Relaxed structures: ScPtSb

Biaxial strain was applied to ScPtSb in the (110) plane. Positive strain is tensile. The atoms and the rest of the lattice relaxed, so that the only stress is the imposed one.

ScPtSb (F-43m), relaxed in r2SCAN (VASP):
{"group": "F-43m", "cell": {"a": 6.357}, "sites": [["Pt", "4c", 0.25, 0.25, 0.25], ["Sb", "4b", 0, 0, 0.5], ["Sc", "4a", 0, 0, 0]]}

ScPtSb (F-43m), relaxed in SCAN+rVV10 (VASP):
{"group": "F-43m", "cell": {"a": 6.295}, "sites": [["Pt", "4d", 0.25, 0.25, 0.75], ["Sb", "4b", 0, 0, 0.5], ["Sc", "4a", 0, 0, 0]]}

ScPtSb (F-43m), -1% biaxial strain in the (110) plane, relaxed in r2SCAN (VASP):
{"group": "Imm2", "cell": {"a": 4.45, "b": 4.53, "c": 6.293}, "sites": [["Pt", "2b", 0, 0.5, 0.7498], ["Sb", "2a", 0, 0, 0.5016], ["Sc", "2a", 0, 0, 0.9986]]}

ScPtSb (F-43m), -2% biaxial strain in the (110) plane, relaxed in r2SCAN (VASP):
{"group": "Imm2", "cell": {"a": 4.405, "b": 4.565, "c": 6.229}, "sites": [["Pt", "2b", 0, 0.5, 0.7496], ["Sb", "2a", 0, 0, 0.5032], ["Sc", "2a", 0, 0, 0.9972]]}

ScPtSb (F-43m), -2% biaxial strain in the (110) plane, relaxed in PBEsol (VASP):
{"group": "Imm2", "cell": {"a": 4.374, "b": 4.535, "c": 6.186}, "sites": [["Pt", "2b", 0, 0.5, 0.7495], ["Sb", "2a", 0, 0, 0.5035], ["Sc", "2a", 0, 0, 0.997]]}

ScPtSb (F-43m), -2% biaxial strain in the (110) plane, relaxed in SCAN+rVV10 (VASP):
{"group": "Imm2", "cell": {"a": 4.363, "b": 4.515, "c": 6.17}, "sites": [["Pt", "2b", 0, 0.5, 0.2501], ["Sb", "2a", 0, 0, 0.4972], ["Sc", "2a", 0, 0, 0.0027]]}

ScPtSb (F-43m), -3% biaxial strain in the (110) plane, relaxed in r2SCAN (VASP):
{"group": "Imm2", "cell": {"a": 4.36, "b": 4.601, "c": 6.166}, "sites": [["Pt", "2b", 0, 0.5, 0.2506], ["Sb", "2a", 0, 0, 0.4952], ["Sc", "2a", 0, 0, 0.0042]]}

ScPtSb (F-43m), -3% biaxial strain in the (110) plane, relaxed in PBEsol (VASP):
{"group": "Imm2", "cell": {"a": 4.33, "b": 4.571, "c": 6.123}, "sites": [["Pt", "2b", 0, 0.5, 0.7493], ["Sb", "2a", 0, 0, 0.5052], ["Sc", "2a", 0, 0, 0.9956]]}

ScPtSb (F-43m), -3% biaxial strain in the (110) plane, relaxed in SCAN+rVV10 (VASP):
{"group": "Imm2", "cell": {"a": 4.318, "b": 4.549, "c": 6.107}, "sites": [["Pt", "2b", 0, 0.5, 0.7499], ["Sb", "2a", 0, 0, 0.5042], ["Sc", "2a", 0, 0, 0.9959]]}

ScPtSb (F-43m), -3% biaxial strain in the (110) plane, other dimensions held, relaxed in r2SCAN (VASP):
{"group": "Imm2", "cell": {"a": 4.36, "b": 4.495, "c": 6.166}, "sites": [["Pt", "2b", 0, 0.5, 0.2504], ["Sb", "2a", 0, 0, 0.497], ["Sc", "2a", 0, 0, 0.0026]]}

ScPtSb (F-43m), -3% biaxial strain in the (110) plane, other dimensions held, relaxed in PBEsol (VASP):
{"group": "Imm2", "cell": {"a": 4.33, "b": 4.464, "c": 6.123}, "sites": [["Pt", "2b", 0, 0.5, 0.7495], ["Sb", "2a", 0, 0, 0.5032], ["Sc", "2a", 0, 0, 0.9973]]}

ScPtSb (F-43m), -3% biaxial strain in the (110) plane, other dimensions held, relaxed in SCAN+rVV10 (VASP):
{"group": "Imm2", "cell": {"a": 4.318, "b": 4.452, "c": 6.107}, "sites": [["Pt", "2b", 0, 0.5, 0.75], ["Sb", "2a", 0, 0, 0.5029], ["Sc", "2a", 0, 0, 0.9971]]}
